Relaxed structures: GeBi2Te4

In GeBi2Te4, one Te atom in 16 (6-fold site) was replaced by As, Br or Sb. All runs used one cell of 28 atoms, in which the atoms and the lattice relaxed.

As substituting for Te (6-fold site) in GeBi2Te4 (R-3m), 1 in 16, relaxed in rev-vdW-DF2 (VASP):
{"group": "R3m", "cell": {"a": 8.653, "c": 41.053}, "sites": [["As", "3a", 0, 0, 0.2939], ["Bi", "3a", 0, 0, 0.4263], ["Bi", "3a", 0, 0, 0.5744], ["Bi", "9b", 0.007, 0.5035, 0.4232], ["Bi", "9b", 0.1705, 0.341, 0.9111], ["Ge", "3a", 0, 0, 0], ["Ge", "9b", 0.0294, 0.5147, 0.9968], ["Te", "3a", 0, 0, 0.1331], ["Te", "3a", 0, 0, 0.706], ["Te", "3a", 0, 0, 0.8689], ["Te", "9b", 0.0013, 0.5007, 0.2934], ["Te", "9b", 0.0037, 0.5019, 0.8658], ["Te", "9b", 0.168, 0.336, 0.0405], ["Te", "9b", 0.1685, 0.337, 0.4684]]}

Br substituting for Te (6-fold site) in GeBi2Te4 (R-3m), 1 in 16, relaxed in rev-vdW-DF2 (VASP):
{"group": "R3m", "cell": {"a": 8.771, "c": 41.108}, "sites": [["Bi", "3a", 0, 0, 0.077], ["Bi", "3a", 0, 0, 0.924], ["Bi", "9b", 0.0038, 0.5019, 0.0754], ["Bi", "9b", 0.1672, 0.3344, 0.2574], ["Br", "3a", 0, 0, 0.2084], ["Ge", "3a", 0, 0, 0.5011], ["Ge", "9b", 0.0097, 0.5048, 0.4985], ["Te", "3a", 0, 0, 0.3661], ["Te", "3a", 0, 0, 0.632], ["Te", "3a", 0, 0, 0.7944], ["Te", "9b", 0, 0.5, 0.7935], ["Te", "9b", 0.0001, 0.5, 0.2072], ["Te", "9b", 0.0001, 0.5, 0.6333], ["Te", "9b", 0.1672, 0.3343, 0.7004]]}

Sb substituting for Te (6-fold site) in GeBi2Te4 (R-3m), 1 in 16, relaxed in rev-vdW-DF2 (VASP):
{"group": "R3m", "cell": {"a": 8.684, "c": 41.222}, "sites": [["Bi", "3a", 0, 0, 0.0756], ["Bi", "3a", 0, 0, 0.9261], ["Bi", "9b", 0.0022, 0.5011, 0.9237], ["Bi", "9b", 0.1689, 0.3378, 0.4093], ["Ge", "3a", 0, 0, 0.5016], ["Ge", "9b", 0.0078, 0.5039, 0.498], ["Sb", "3a", 0, 0, 0.7936], ["Te", "3a", 0, 0, 0.2074], ["Te", "3a", 0, 0, 0.3659], ["Te", "3a", 0, 0, 0.6337], ["Te", "9b", 0.0005, 0.5003, 0.3658], ["Te", "9b", 0.0006, 0.5003, 0.7933], ["Te", "9b", 0.1673, 0.3345, 0.5406], ["Te", "9b", 0.168, 0.3359, 0.9681]]}
